Relaxed structures: Ba2PCl

A uniaxial stress strained Ba2PCl along [11-20]. Positive strain is tensile. The atoms and the rest of the lattice relaxed, so that the only stress is the imposed one.

Ba2PCl (R-3m), relaxed in revPBE+D3(BJ) (CP2K):
{"group": "R-3m", "cell": {"a": 4.612, "c": 22.711}, "sites": [["Ba", "6c", 0, 0, 0.2411], ["Cl", "3a", 0, 0, 0], ["P", "3b", 0, 0, 0.5]]}

Ba2PCl (R-3m), -1.6% uniaxial strain along [11-20], relaxed in PBEsol (VASP):
{"group": "C2/m", "cell": {"a": 7.971, "b": 4.514, "c": 7.941, "beta": 109.22}, "sites": [["Ba", "4i", 0.2423, 0, 0.7255], ["Cl", "2a", 0, 0, 0], ["P", "2d", 0, 0.5, 0.5]]}

Ba2PCl (R-3m), -1.6% uniaxial strain along [11-20], relaxed in revPBE+D3(BJ) (CP2K):
{"group": "C2/m", "cell": {"a": 8.013, "b": 4.539, "c": 8.06, "beta": 108.98}, "sites": [["Ba", "4i", 0.2412, 0, 0.7231], ["Cl", "2a", 0, 0, 0], ["P", "2d", 0, 0.5, 0.5]]}

Ba2PCl (R-3m), -0.8% uniaxial strain along [11-20], relaxed in PBEsol (VASP):
{"group": "C2/m", "cell": {"a": 7.959, "b": 4.551, "c": 7.921, "beta": 109.41}, "sites": [["Ba", "4i", 0.2421, 0, 0.7257], ["Cl", "2a", 0, 0, 0], ["P", "2d", 0, 0.5, 0.5]]}

Ba2PCl (R-3m), -0.8% uniaxial strain along [11-20], relaxed in revPBE+D3(BJ) (CP2K):
{"group": "C2/m", "cell": {"a": 8.001, "b": 4.575, "c": 8.042, "beta": 109.18}, "sites": [["Ba", "4i", 0.2412, 0, 0.7232], ["Cl", "2a", 0, 0, 0], ["P", "2d", 0, 0.5, 0.5]]}

Ba2PCl (R-3m), +0.8% uniaxial strain along [11-20], relaxed in PBEsol (VASP):
{"group": "C2/m", "cell": {"a": 7.933, "b": 4.624, "c": 7.882, "beta": 109.75}, "sites": [["Ba", "4i", 0.2417, 0, 0.7259], ["Cl", "2a", 0, 0, 0], ["P", "2d", 0, 0.5, 0.5]]}

Ba2PCl (R-3m), +0.8% uniaxial strain along [11-20], relaxed in revPBE+D3(BJ) (CP2K):
{"group": "C2/m", "cell": {"a": 7.975, "b": 4.649, "c": 8.007, "beta": 109.57}, "sites": [["Ba", "4i", 0.241, 0, 0.7233], ["Cl", "2a", 0, 0, 0], ["P", "2d", 0, 0.5, 0.5]]}

Ba2PCl (R-3m), +1.6% uniaxial strain along [11-20], relaxed in PBEsol (VASP):
{"group": "C2/m", "cell": {"a": 7.92, "b": 4.661, "c": 7.862, "beta": 109.91}, "sites": [["Ba", "4i", 0.2415, 0, 0.7259], ["Cl", "2a", 0, 0, 0], ["P", "2d", 0, 0.5, 0.5]]}

Ba2PCl (R-3m), +1.6% uniaxial strain along [11-20], relaxed in r2SCAN (GPAW):
{"group": "C2/m", "cell": {"a": 8.065, "b": 4.746, "c": 7.994, "beta": 109.89}, "sites": [["Ba", "4i", 0.2409, 0, 0.7241], ["Cl", "2a", 0, 0, 0], ["P", "2d", 0, 0.5, 0.5]]}

Ba2PCl (R-3m), +1.6% uniaxial strain along [11-20], relaxed in revPBE+D3(BJ) (CP2K):
{"group": "C2/m", "cell": {"a": 7.962, "b": 4.686, "c": 7.989, "beta": 109.74}, "sites": [["Ba", "4i", 0.2408, 0, 0.7234], ["Cl", "2a", 0, 0, 0], ["P", "2d", 0, 0.5, 0.5]]}

Ba2PCl (R-3m), +1.6% uniaxial strain along [11-20], other dimensions held, relaxed in PBEsol (VASP):
{"group": "C2/m", "cell": {"a": 7.946, "b": 4.661, "c": 7.901, "beta": 109.59}, "sites": [["Ba", "4i", 0.2406, 0, 0.7249], ["Cl", "2a", 0, 0, 0], ["P", "2d", 0, 0.5, 0.5]]}

Ba2PCl (R-3m), +1.6% uniaxial strain along [11-20], other dimensions held, relaxed in revPBE+D3(BJ) (CP2K):
{"group": "C2/m", "cell": {"a": 7.989, "b": 4.686, "c": 8.024, "beta": 109.38}, "sites": [["Ba", "4i", 0.2398, 0, 0.7224], ["Cl", "2a", 0, 0, 0], ["P", "2d", 0, 0.5, 0.5]]}
